Crystal record: Ir4Al (I4/m)

The starting structure is a calculated one from the Alexandria database (agm003193223).

Method
Our DFT code relaxed the cell in r2SCAN, with our DFT code's soft PAW datasets, plane waves to 500 eV, Gaussian smearing of 0.1 eV. That geometry also served for the hybrid HSE06 (our DFT code). A copy was also relaxed with PBEsol (VASP) and the machine-learned potential SevenNet-l3i5.

Computing times, on virtual CPUs of a shared AMD EPYC server
Method | k-points | One run
r2SCAN (our DFT code) | 11×11×11 | 70 s on 1 CPU
r2SCAN (GPAW) | 11×11×11 | not given
PBEsol (VASP) | 11×11×11 | not given
r2SCAN+SOC (our DFT code) | 11×11×11 | 81 s on 2 CPUs
HSE06 (our DFT code) | 10×10×10 | 70 s on 8 CPUs
SevenNet-l3i5 | n/a | under 1 s on 1 CPU
One run is the wall time to compute the 5-atom cell from scratch, at fixed geometry with those k-points, plus any analysis of its bands, orbitals and charges, which differs between methods.

HSE06 tends to make a metal's bands too wide and its moments too large, so a GGA is often nearer to measurement. The density of states is a broadened average over interpolated bands, and can be 20% or more from the value at the Fermi level itself.

Structure
The crystal is tetragonal (I4/m). Its primitive cell in extended XYZ format, in Å:
5
Lattice="-3.0211 3.0211 1.9305 3.0211 -3.0211 1.9305 3.0211 3.0211 -1.9305" pbc="T T T"
Al 0 0 0
Ir 2.402 1.182 0
Ir 0.619 1.839 1.931
Ir 1.182 3.64 0
Ir 1.839 -0.619 1.931

Stability
At 0 K, PBEsol finds no imaginary vibration at the zone centre.

Properties
Property | Method and value
Formation energy (eV/atom) | r2SCAN gives −0.324, PBEsol gives −0.295, SevenNet-l3i5 gives −0.291
Volume per atom (Å³) | r2SCAN gives 14.10, PBEsol gives 13.99, SevenNet-l3i5 gives 14.42
Bulk modulus (GPa) | PBEsol gives 318, SevenNet-l3i5 gives 322
Density of states at E_F (states/eV per atom) | r2SCAN gives 0.71, HSE06 gives 0.57, PBEsol gives 0.74
Shear modulus (GPa) | PBEsol gives 154, SevenNet-l3i5 gives 103
Debye temperature from elasticity (K) | PBEsol gives 393, SevenNet-l3i5 gives 326
Highest phonon at Γ (cm⁻¹) | PBEsol gives 290, SevenNet-l3i5 gives 266

It has no band gap in r2SCAN, and the states at the Fermi level are mainly Ir d. It has none in HSE06 either.